Relaxed structures: ScZr2Au6

One point defect at a time was put into ScZr2Au6: Sc-on-Zr antisite; Sc-on-Au antisite (next to 5 Au, 3 Sc and 2 Zr); Zr-on-Au antisite (next to 5 Au, 1 Sc and 4 Zr). The perfect cell has 27 atoms. Its lattice was held, and the atoms relaxed.

ScZr2Au6 (C2/m), relaxed in PBEsol:
{"group": "C2/m", "cell": {"a": 4.971, "b": 15.31, "c": 4.977, "beta": 119.65}, "sites": [["Au", "4i", 0.1677, 0.5, 0.3307], ["Au", "8j", 0.1688, 0.3349, 0.8357], ["Sc", "2a", 0, 0, 0], ["Zr", "4h", 0, 0.1642, 0.5]]}

A neutral Sc-on-Zr antisite in ScZr2Au6 (C2/m), 27-atom cell, relaxed in r2SCAN:
27
Lattice="7.4794 0 -4.362 -7.535 0 -4.3499 -0.0278 7.7608 -4.356" pbc="T T T"
Zr -1.319 5.199 -10.887
Au 4.922 7.756 -10.159
Au -3.808 5.202 -9.424
Au 1.203 5.203 -9.439
Au 1.19 2.559 -7.994
Au -6.319 5.203 -7.981
Au -1.307 5.202 -7.996
Au 3.692 5.198 -7.998
Au 4.976 7.756 -7.273
Zr -1.296 2.547 -6.537
Zr 3.715 2.547 -6.533
Zr -3.797 5.199 -6.533
Zr 1.21 5.219 -6.535
Au -0.059 0.009 -5.794
Au -3.782 2.556 -5.072
Au 1.229 2.559 -5.076
Au 6.237 2.557 -5.085
Au -1.273 5.198 -5.072
Sc -7.53 0.005 -4.353
Sc -2.53 0.003 -4.354
Sc 2.47 0.005 -4.355
Au -1.279 2.556 -3.636
Au 3.717 2.557 -3.635
Au -5.001 0.009 -2.914
Au 0.005 0.005 -2.906
Sc 1.237 2.556 -2.179
Au 2.47 0.005 -1.452

A neutral Sc-on-Zr antisite in ScZr2Au6 (C2/m), 27-atom cell, relaxed in PBEsol:
27
Lattice="7.4296 0 -4.3322 -7.484 0 -4.3189 -0.0272 7.6548 -4.3256" pbc="T T T"
Zr -1.309 5.129 -10.811
Au 4.895 7.65 -10.086
Au -3.786 5.126 -9.357
Au 1.193 5.125 -9.371
Au 1.188 2.531 -7.939
Au -6.273 5.125 -7.927
Au -1.294 5.126 -7.94
Au 3.671 5.121 -7.943
Au 4.939 7.65 -7.225
Zr -1.287 2.512 -6.491
Zr 3.691 2.512 -6.488
Zr -3.771 5.129 -6.487
Zr 1.202 5.147 -6.489
Au -0.053 0.006 -5.751
Au -3.76 2.528 -5.035
Au 1.216 2.531 -5.039
Au 6.192 2.527 -5.047
Au -1.267 5.121 -5.036
Sc -7.479 0.004 -4.322
Sc -2.513 0.004 -4.323
Sc 2.453 0.004 -4.325
Au -1.266 2.528 -3.612
Au 3.696 2.527 -3.613
Au -4.973 0.006 -2.896
Au 0.001 0.007 -2.89
Sc 1.229 2.52 -2.164
Au 2.458 0.007 -1.438

A neutral Sc-on-Au antisite (next to 5 Au, 3 Sc and 2 Zr) in ScZr2Au6 (C2/m), 27-atom cell, relaxed in r2SCAN:
27
Lattice="7.4794 0 -4.362 -7.535 0 -4.3499 -0.0278 7.7608 -4.356" pbc="T T T"
Au 1.211 5.213 -9.384
Au -1.35 5.289 -8.07
Au 1.098 2.517 -7.953
Au -3.805 2.602 -7.978
Au 3.703 5.159 -7.984
Au -6.409 5.244 -7.947
Au -2.282 0 -7.192
Zr -1.369 2.687 -6.557
Zr 6.138 5.073 -6.563
Zr 3.645 2.519 -6.538
Zr -3.862 5.242 -6.532
Zr 1.181 5.232 -6.541
Au -5.028 0 -5.804
Sc 0.237 0 -5.726
Au 6.186 2.542 -5.108
Au -3.863 2.579 -5.054
Au -1.321 5.219 -5.102
Au 3.644 5.182 -5.06
Au 1.239 2.548 -5.028
Sc -2.569 0 -4.378
Sc 2.742 0 -4.208
Au -1.322 2.472 -3.714
Au 0.018 0 -2.959
Au -5.021 0 -2.935
Zr 1.209 2.529 -2.185
Au -2.509 0 -1.489
Sc 0.007 0 -0.108

A neutral Sc-on-Au antisite (next to 5 Au, 3 Sc and 2 Zr) in ScZr2Au6 (C2/m), 27-atom cell, relaxed in PBEsol:
27
Lattice="7.4296 0 -4.3322 -7.484 0 -4.3189 -0.0272 7.6548 -4.3256" pbc="T T T"
Au 1.199 5.116 -9.312
Au -1.335 5.196 -7.998
Au 1.098 2.482 -7.889
Au -3.783 2.56 -7.912
Au 3.674 5.095 -7.918
Au -6.359 5.173 -7.883
Au -2.301 0 -7.179
Zr 3.624 2.489 -6.481
Zr -1.358 2.635 -6.499
Zr 6.099 5.02 -6.505
Zr -3.833 5.166 -6.475
Zr 1.169 5.157 -6.487
Sc 0.24 0 -5.724
Au 6.14 2.513 -5.054
Au -3.836 2.545 -5.006
Au 1.226 2.539 -4.986
Au -1.316 5.142 -5.047
Au 3.621 5.109 -5.013
Sc -2.531 0 -4.362
Sc 2.69 0 -4.209
Au -1.308 2.459 -3.672
Au 0.016 0 -2.954
Au -4.963 0 -2.947
Zr 1.197 2.498 -2.161
Au -2.483 0 -1.487
Au 2.503 0 -1.464
Sc 0.011 0 -0.118

A neutral Zr-on-Au antisite (next to 5 Au, 1 Sc and 4 Zr) in ScZr2Au6 (C2/m), 27-atom cell, relaxed in r2SCAN:
27
Lattice="7.4794 0 -4.362 -7.535 0 -4.3499 -0.0278 7.7608 -4.356" pbc="T T T"
Au -0.049 7.632 -10.179
Au -3.847 5.229 -9.375
Zr 1.101 4.847 -9.225
Au 1.228 2.401 -7.953
Au 3.64 5.361 -7.976
Au -6.372 5.24 -7.876
Au -1.376 5.238 -7.938
Au -2.482 0.081 -7.272
Au -0.004 7.725 -7.311
Au -5.006 7.713 -7.218
Zr -1.256 2.618 -6.598
Zr 3.718 2.602 -6.612
Zr -3.817 5.205 -6.499
Zr 6.111 5.205 -6.536
Zr 1.182 5.264 -6.389
Au -5.022 0.037 -5.782
Au 4.981 0.088 -5.823
Au 6.313 2.61 -5.168
Au 1.232 2.503 -5.124
Au -3.8 2.661 -5.137
Au -1.326 5.246 -5.026
Sc -2.516 0.029 -4.369
Sc 2.503 0.023 -4.36
Sc -0.014 7.744 -4.362
Au -1.28 2.539 -3.73
Au 3.786 2.571 -3.734
Zr 1.287 2.48 -2.307

A neutral Zr-on-Au antisite (next to 5 Au, 1 Sc and 4 Zr) in ScZr2Au6 (C2/m), 27-atom cell, relaxed in PBEsol:
27
Lattice="7.4296 0 -4.3322 -7.484 0 -4.3189 -0.0272 7.6548 -4.3256" pbc="T T T"
Au -0.052 7.582 -10.103
Au -3.823 5.148 -9.322
Zr 1.1 4.822 -9.196
Au 1.224 2.383 -7.891
Au -6.315 5.128 -7.861
Au -1.373 5.161 -7.894
Au 3.64 5.264 -7.923
Au -0.025 7.632 -7.257
Au -2.476 0.074 -7.22
Au -4.987 7.594 -7.168
Zr 3.701 2.562 -6.558
Zr -1.249 2.58 -6.544
Zr -3.792 5.132 -6.458
Zr 6.094 5.138 -6.489
Zr 1.174 5.189 -6.392
Au 4.939 0.067 -5.767
Au -4.989 0.029 -5.737
Au 1.23 2.501 -5.077
Au -3.774 2.619 -5.085
Au 6.267 2.564 -5.116
Au -1.314 5.153 -5.003
Sc -2.507 0.027 -4.335
Sc 2.474 0.024 -4.322
Sc -0.011 7.627 -4.33
Au -1.261 2.516 -3.688
Au 3.765 2.549 -3.694
Zr 1.277 2.447 -2.267
